Trigonal AuAlAsBr from first principles

AuAlAsBr was derived from AuAlAsCl (R3m; itself made from ZnSe by substitution) by replacing Cl by Br.

The geometry is from PBE (GPAW, 550 eV cutoff) under symmetry constraints. Single-point runs followed with the hybrid HSE06 (VASP). Values from the machine-learned potential SevenNet-0 follow a separate relaxation.

Computing times, on virtual CPUs of a shared server
Method | k-points | One run
PBE (GPAW) | 9×9×9 | 2.2 min on 2 CPUs
HSE06 (VASP) | 5×5×5 | not given
SevenNet-0 | n/a | under 1 s on 1 CPU
One run is the wall time to compute the 4-atom cell from scratch, at fixed geometry with those k-points, plus any analysis of its bands, orbitals and charges, which differs between methods.

A machine-learned potential finds that this structure, once disturbed, distorts and gains at least 36 meV per atom. The formation energy's elemental references include the Br2 molecule.

{"space_group": "R3m (No. 160, hexagonal axes)", "abc_angstrom": [4.117, 4.117, 21.968], "angles": [90, 90, 120], "sites": [["Al", "3a", 0, 0, 0.0061], ["Br", "3a", 0, 0, 0.8948], ["As", "3a", 0, 0, 0.3698], ["Au", "3a", 0, 0, 0.4794]]}

Al has 3 As at 2.47 and 1 Br at 2.45 Å.

Band gap (eV): PBE gives 0.88, HSE06 gives 1.77
Formation energy (eV/atom): PBE gives −0.352, SevenNet-0 gives −0.352
Volume per atom (Å³): PBE gives 26.87, SevenNet-0 gives 26.22
Harmonic-mean electron mass (m_e): PBE gives 0.156
Harmonic-mean hole mass (m_e): PBE gives 0.29
Highest TO phonon at Γ (cm⁻¹): SevenNet-0 gives 303

In PBE the gap is direct; the valence edge is mainly As p and Au d. Local-orbital PBEsol+D3(BJ) in the program SIESTA disagrees on the highest TO phonon at Γ, giving 405 cm⁻¹.

At 0 K, PBE in the program VASP finds it unstable, with imaginary vibration at the zone centre (down to 38i cm⁻¹).